Cr12Fe2Ru (I4/m)

Cr12Fe2Ru was derived from Cr4Ru (I4/m) by replacing 66.7% of the Ru by Fe in an ordered pattern.

How was it computed?
VASP relaxed the cell in r2SCAN, with PBE PAW potentials (Cr, Fe, Ru_pv), a 450 eV cutoff, Gaussian smearing of 0.1 eV. A copy was also relaxed with PBEsol (VASP).

Computing times, on virtual CPUs of a shared Intel Xeon server
Method | k-points | One run
r2SCAN (VASP) | 7×7×7 | not given
PBEsol (VASP) | 7×7×7 | not given
PBEsol+DMFT (w2dynamics) | 8×8×8 | 21 min on 16 CPUs
One run is the wall time to compute the 15-atom cell from scratch, at fixed geometry with those k-points, plus any analysis of its bands, orbitals and charges, which differs between methods. DMFT's k-points and times are for primitive cells, which can have fewer atoms, and one run covers its bands and all the iterations of its loop.

r2SCAN tends to overstate a metal's moments. Bulk Cr12Fe2Ru was computed with parallel spins. At its relaxed geometry under PBEsol, one antiparallel start ends within 15 meV per magnetic atom, so the true order is left open. That test may not hold for r2SCAN, which finds much larger moments.

Where are the atoms?
The crystal is tetragonal (I4/m). Its primitive cell in extended XYZ format, in Å:
15
Lattice="3.1754 -4.2702 -3.1754 3.1754 4.2702 3.1754 3.1754 -4.2702 3.1754" pbc="T T T"
Cr 4.431 -4.27 -0.639
Cr 4.392 -1.435 -0.682
Cr 7.568 -2.835 2.494
Cr 5.134 -2.835 3.857
Cr 5.095 0 3.815
Cr 1.959 -1.435 0.682
Cr 3.815 0 1.256
Cr 7.033 -1.435 4.392
Cr 3.857 -2.835 1.217
Cr 2.494 -2.835 -1.217
Cr 5.711 -4.27 1.919
Cr 5.669 -1.435 1.959
Ru 0 0 0
Fe 3.175 -1.424 3.175
Fe 3.175 1.424 3.175

What does the calculation predict?
Property | r2SCAN | PBEsol
Formation energy (eV/atom) | 0.319 | 0.076
Spin moment per atom (μB) | 0.34 | 0.21
Volume per atom (Å³) | 11.48 | 11.21

It has no band gap in r2SCAN, and the states at the Fermi level are mainly Cr d. Dynamical mean-field theory (PBEsol+DMFT in w2dynamics; U = 4.5 eV and J = 0.7 eV on Cr d; U = 6.6 eV and J = 0.82 eV on Fe d; U = 4.7 eV and J = 0.62 eV on Ru d) describes the paramagnet at 600 K. Such results depend on U and J. The paramagnet is a Fermi liquid. It has a mass enhancement of 1.6 and unscreened d moments of up to 1.0 μB.

What is known of its stability?
At 0 K, the machine-learned potential PET-OMat-S finds no imaginary vibration at the zone centre. In r2SCAN it is unstable against its elements.